Computed properties of Co4FeNi3 (Im-3m)

Co4FeNi3 was built from CoFe (Pm-3m) by replacing 75% of the Fe by Mn in an ordered pattern, then replacing Mn by Ni.

How was it computed?
The geometry is from r2SCAN (500 eV cutoff) under symmetry constraints. Values from the hybrid HSE06, PBEsol and the machine-learned potential SevenNet-l3i5 follow a separate relaxation.

Computing times, on virtual CPUs of a shared AMD EPYC server
Method | k-points | One run
r2SCAN | 9×9×9 | 74 s on 1 CPU
PBEsol | 9×9×9 | 42 s on 1 CPU
r2SCAN (second run) | 9×9×9 | 35 s on 1 CPU
HSE06 | 7×7×7 | 44 s on 12 CPUs
SevenNet-l3i5 | n/a | under 1 s on 1 CPU
PBEsol+DMFT (w2dynamics) | 14×14×14 | not given
One run is the wall time to compute the 8-atom cell from scratch, at fixed geometry with those k-points, plus any analysis of its bands, orbitals and charges, which differs between methods. DMFT's k-points and times are for primitive cells, which can have fewer atoms, and one run covers its bands and all the iterations of its loop.

A machine-learned potential finds that this structure, once disturbed, distorts and gains at least 111 meV per atom. r2SCAN tends to overstate a metal's moments. HSE06 tends to make a metal's bands too wide and its moments too large, so a GGA is often nearer to measurement. The density of states is a broadened average over interpolated bands, and can be 20% or more from the value at the Fermi level itself. Bulk Co4FeNi3 was computed with parallel spins. At its relaxed geometry under PBEsol, one antiparallel start ends about 130 meV per magnetic atom higher, and no other order was tried.

What does the calculation predict?
Property | r2SCAN | HSE06 | PBEsol | SevenNet-l3i5
Formation energy (eV/atom) | 0.039 | −0.109 | 0.121 | 0.107
Spin moment per atom (μB) | 1.58 | 1.73 | 1.39 | n/a
Volume per atom (Å³) | 11.01 | 11.63 | 10.64 | 11.16
Density of states at E_F (states/eV per atom) | 0.88 | 0.38 | 1.62 | n/a
Highest phonon at Γ (cm⁻¹) | 301 | n/a | 293 | 295

It has no band gap in r2SCAN, and the states at the Fermi level are mainly Co d and Ni d. It has none in HSE06 either. Dynamical mean-field theory (PBEsol+DMFT in w2dynamics; U = 7.3 eV and J = 0.88 eV on Co d; U = 6.6 eV and J = 0.82 eV on Fe d; U = 8.5 eV and J = 0.93 eV on Ni d) describes the paramagnet at 600 K. Such results depend on U and J. The paramagnet is a metal whose carriers scatter off the localised d electrons of Fe, so no mass enhancement is given. It has unscreened d moments of up to 2.3 μB.

What is known of its stability?
At 0 K, r2SCAN finds no imaginary vibration at the zone centre, though PBEsol finds it unstable against strain. In r2SCAN it is unstable against its elements.

Where are the atoms?
The crystal is cubic, Im-3m (No. 229), with a = 5.605 Å. Its sites are Ni 6b (0, 0, 1/2); Fe 2a (0, 0, 0); Co 8c (1/4, 1/4, 1/4).